Computed properties of W2AlInS8 (C2/m)

This crystal was derived from WAlO4 (C2/m) by replacing 50% of the Al by In in an ordered pattern, then replacing O by S, then rearranging the In and Al atoms into a pattern of space group C2/m.

The geometry is from HSE06 (VASP, 450 eV cutoff) under symmetry constraints. Values from r2SCAN (VASP) and the machine-learned potential SevenNet-0 follow a separate relaxation.

Computing times, on virtual CPUs of a shared Intel Xeon server
Method | k-points | One run
HSE06 (VASP) | 2×2×2 | 15 min on 16 CPUs
r2SCAN (VASP) | 3×3×3 | 4.9 min on 4 CPUs
rMS-RPBEl (VASP) | 3×3×3 | 8.5 min on 2 CPUs
mBJ (VASP) | 3×3×3 | 44 min on 2 CPUs
B1WC (VASP) | 2×2×2 | 9 min on 16 CPUs
SevenNet-0 | n/a | under 1 s on 1 CPU
One run is the wall time to compute the 24-atom cell from scratch, at fixed geometry with those k-points, plus any analysis of its bands, orbitals and charges, which differs between methods. Semilocal runs correct the energies, forces and stresses of HSE06 (VASP) for a coarse k-mesh, and a single run's time leaves them out.

Spin-orbit coupling is left out of the properties listed below, though the crystal holds W. The formation energy's elemental references include the S8 molecule. The HSE06 k-mesh is coarse, which can put its gap about 0.1 eV off.

Property | HSE06 | r2SCAN | SevenNet-0
Band gap (eV) | 0.77 | 0.31 | n/a
Formation energy (eV/atom) | −0.554 | −0.670 | −0.560
Volume per atom (Å³) | 20.35 | 20.30 | 20.98
Bulk modulus (GPa) | n/a | n/a | 61
Harmonic-mean electron mass (m_e) | n/a | 0.737 | n/a
Harmonic-mean hole mass (m_e) | n/a | 0.44 | n/a

In HSE06 the conduction edge is mainly W d and S p. PBEsol in the program VASP disagrees on the band gap, giving 0.00 eV.

At 0 K, SevenNet-0 finds no imaginary vibration in a supercell of 48 atoms.

Monoclinic, C2/m (No. 12), with a = 15.612 Å, b = 6.853 Å, c = 11.510 Å, β = 127.5°
S 4i (0.1845, 0, 0.0998), 4i (0.3211, 0, 0.4243), 4i (0.1769, 0, 0.5454), 4i (0.6921, 0, 0.0661), 8j (0.4217, 0.251, 0.2930), 8j (0.0893, 0.276, 0.2261)
In 4i (0.0376, 0, 0.8321)
Al 4i (0.5386, 0, 0.3307)
W 8j (0.2558, 0.294, 0.2601)